Relaxed structures: TaNbN

In TaNbN, every Nb atom was replaced by Ti, V or W. Each began in the structure of TaNbN, and the atoms and the lattice relaxed within its symmetry.

TaNbN (P31m), relaxed in r2SCAN-L (VASP):
{"group": "P31m", "cell": {"a": 5.307, "c": 4.972}, "sites": [["N", "1a", 0, 0, 0.9993], ["N", "2b", "1/3", "2/3", 0.5022], ["Nb", "3c", 0, 0.6664, 0.2465], ["Ta", "3c", 0, 0.3335, 0.7523]]}

TaTiN (P31m), relaxed in r2SCAN-L (VASP):
{"group": "P31m", "cell": {"a": 5.245, "c": 4.833}, "sites": [["N", "1a", 0, 0, 0.0151], ["N", "2b", "1/3", "2/3", 0.4884], ["Ta", "3c", 0, 0.3348, 0.7546], ["Ti", "3c", 0, 0.6632, 0.2481]]}

TaVN (P31m), relaxed in PBEsol (our DFT code):
{"group": "P31m", "cell": {"a": 5.078, "c": 4.709}, "sites": [["N", "1a", 0, 0, 0.0311], ["N", "2b", "1/3", "2/3", 0.4764], ["Ta", "3c", 0, 0.3336, 0.7549], ["V", "3c", 0, 0.6653, 0.2505]]}

TaVN (P31m), relaxed in r2SCAN-L (VASP):
{"group": "P31m", "cell": {"a": 5.125, "c": 4.747}, "sites": [["N", "1a", 0, 0, 0.0315], ["N", "2b", "1/3", "2/3", 0.4769], ["Ta", "3c", 0, 0.3336, 0.7559], ["V", "3c", 0, 0.6646, 0.249]]}

TaWN (P31m), relaxed in r2SCAN-L (VASP):
{"group": "P31m", "cell": {"a": 5.227, "c": 4.927}, "sites": [["N", "1a", 0, 0, 0.0076], ["N", "2b", "1/3", "2/3", 0.4888], ["Ta", "3c", 0, 0.3289, 0.7518], ["W", "3c", 0, 0.6825, 0.2531]]}

TaWN (P31m), held on the lattice of TaNbN, relaxed in r2SCAN (our DFT code):
{"group": "P31m", "cell": {"a": 5.294, "c": 4.959}, "sites": [["N", "1a", 0, 0, 0.0095], ["N", "2b", "1/3", "2/3", 0.4875], ["Ta", "3c", 0, 0.3273, 0.7499], ["W", "3c", 0, 0.6852, 0.2553]]}

TaWN (P31m), held on the lattice of TaNbN, relaxed in PBEsol (our DFT code):
{"group": "P31m", "cell": {"a": 5.261, "c": 4.936}, "sites": [["N", "1a", 0, 0, 0.0102], ["N", "2b", "1/3", "2/3", 0.4877], ["Ta", "3c", 0, 0.3281, 0.7498], ["W", "3c", 0, 0.6828, 0.255]]}

TaWN (P31m), held on the lattice of TaNbN, relaxed in r2SCAN-L (VASP):
{"group": "P31m", "cell": {"a": 5.307, "c": 4.973}, "sites": [["N", "1a", 0, 0, 0.0079], ["N", "2b", "1/3", "2/3", 0.4881], ["Ta", "3c", 0, 0.328, 0.7506], ["W", "3c", 0, 0.6848, 0.2547]]}
